Relaxed structures: InGaSTe

Sheets with different numbers of (0001) layers were taken from layered InGaSTe, stacked as in the bulk. Indices refer to the conventional cell of the ordered crystal (R3m). Each sheet stands free in vacuum, and its atoms and in-plane lattice relaxed.

InGaSTe (R3m), relaxed in rVV10 (our DFT code):
{"group": "R3m", "cell": {"a": 4.073, "c": 24.728}, "sites": [["Ga", "3a", 0, 0, 0.9482], ["In", "3a", 0, 0, 0.0556], ["S", "3a", 0, 0, 0.7676], ["Te", "3a", 0, 0, 0.2285]]}

InGaSTe (R3m), relaxed in r2SCAN+D3(BJ)-ATM+SOC (our DFT code):
{"group": "R3m", "cell": {"a": 3.991, "c": 24.936}, "sites": [["Ga", "3a", 0, 0, 0.9496], ["In", "3a", 0, 0, 0.0541], ["S", "3a", 0, 0, 0.7651], ["Te", "3a", 0, 0, 0.2312]]}

InGaSTe (R3m), relaxed in HSE06+D3 (VASP):
{"group": "R3m", "cell": {"a": 3.988, "c": 25.23}, "sites": [["Ga", "3a", 0, 0, 0.9501], ["In", "3a", 0, 0, 0.0539], ["S", "3a", 0, 0, 0.7638], ["Te", "3a", 0, 0, 0.2323]]}

A sheet of InGaSTe (R3m), 1 layer, relaxed in r2SCAN+D3(BJ) (our DFT code):
4
Lattice="3.9865 0 0 -1.9933 3.4524 0 0 0 18.0893" pbc="T T F"
Te 0 2.302 6.539
Ga 0 0 7.839
In 0 0 10.449
S 1.993 1.151 11.543

A sheet of InGaSTe (R3m), 1 layer, relaxed in rVV10 (our DFT code):
4
Lattice="4.0611 0 0 -2.0305 3.517 0 0 0 18.0893" pbc="T T F"
Te 0 2.345 6.491
Ga 0 0 7.819
In 0 0 10.475
S 2.031 1.172 11.584

A sheet of InGaSTe (R3m), 1 layer, relaxed in r2SCAN+D3(BJ)-ATM+SOC (our DFT code):
4
Lattice="3.988 0 0 -1.994 3.4537 0 0 0 18.0893" pbc="T T F"
Te 0 2.302 6.539
Ga 0 0 7.839
In 0 0 10.449
S 1.994 1.151 11.542

A sheet of InGaSTe (R3m), 1 layer, relaxed in HSE06+D3 (VASP):
4
Lattice="3.9876 0 0 -1.9938 3.4533 0 0 0 18.0893" pbc="T T F"
Te 0 2.302 6.533
Ga 0 0 7.836
In 0 0 10.459
S 1.994 1.151 11.541

A sheet of InGaSTe (R3m), 2 layers, relaxed in r2SCAN+D3(BJ) (our DFT code):
8
Lattice="3.9884 0 0 -1.9942 3.4541 0 0 0 26.3337" pbc="T T F"
Te 0 2.303 6.516
Ga 0 0 7.814
In 0 0 10.423
S 1.994 1.151 11.513
Te 0 0 14.813
Ga 1.994 1.151 16.108
In 1.994 1.151 18.718
S 0 2.303 19.81

A sheet of InGaSTe (R3m), 2 layers, relaxed in rVV10 (our DFT code):
8
Lattice="4.0681 0 0 -2.034 3.523 0 0 0 26.3337" pbc="T T F"
Te 0 2.349 6.487
Ga 0 0 7.812
In 0 0 10.469
S 2.034 1.174 11.575
Te 0 0 14.747
Ga 2.034 1.174 16.069
In 2.034 1.174 18.727
S 0 2.349 19.83

A sheet of InGaSTe (R3m), 2 layers, relaxed in r2SCAN+D3(BJ)-ATM+SOC (our DFT code):
8
Lattice="3.9917 0 0 -1.9958 3.4569 0 0 0 26.3337" pbc="T T F"
Te 0 2.305 6.503
Ga 0 0 7.801
In 0 0 10.411
S 1.996 1.152 11.498
Te 0 0 14.827
Ga 1.996 1.152 16.122
In 1.996 1.152 18.732
S 0 2.305 19.822

A sheet of InGaSTe (R3m), 2 layers, relaxed in HSE06+D3 (VASP):
8
Lattice="3.9888 0 0 -1.9944 3.4544 0 0 0 26.3337" pbc="T T F"
Te 0 2.303 6.422
Ga 0 0 7.724
In 0 0 10.345
S 1.994 1.151 11.422
Te 0 0 14.896
Ga 1.994 1.151 16.194
In 1.994 1.151 18.816
S 0 2.303 19.897

A sheet of InGaSTe (R3m), 3 layers, relaxed in r2SCAN+D3(BJ) (our DFT code):
12
Lattice="3.9896 0 0 -1.9948 3.4551 0 0 0 34.5781" pbc="T T F"
Te 0 2.303 6.514
Ga 0 0 7.812
In 0 0 10.421
S 1.995 1.152 11.509
Te 0 0 14.79
Ga 1.995 1.152 16.084
In 1.995 1.152 18.692
S 0 2.303 19.779
Te 1.995 1.152 23.062
Ga 0 2.303 24.356
In 0 2.303 26.966
S 0 0 28.057

A sheet of InGaSTe (R3m), 3 layers, relaxed in rVV10 (our DFT code):
12
Lattice="4.0728 0 0 -2.0364 3.5272 0 0 0 34.5781" pbc="T T F"
Te 0 2.351 6.518
Ga 0 0 7.84
In 0 0 10.497
S 2.036 1.176 11.601
Te 0 0 14.745
Ga 2.036 1.176 16.063
In 2.036 1.176 18.719
S 0 2.351 19.821
Te 2.036 1.176 22.967
Ga 0 2.351 24.285
In 0 2.351 26.942
S 0 0 28.042

A sheet of InGaSTe (R3m), 3 layers, relaxed in r2SCAN+D3(BJ)-ATM+SOC (our DFT code):
12
Lattice="3.9933 0 0 -1.9967 3.4583 0 0 0 34.5781" pbc="T T F"
Te 0 2.306 6.47
Ga 0 0 7.768
In 0 0 10.378
S 1.997 1.153 11.464
Te 0 0 14.789
Ga 1.997 1.153 16.084
In 1.997 1.153 18.694
S 0 2.306 19.78
Te 1.997 1.153 23.105
Ga 0 2.306 24.4
In 0 2.306 27.01
S 0 0 28.098
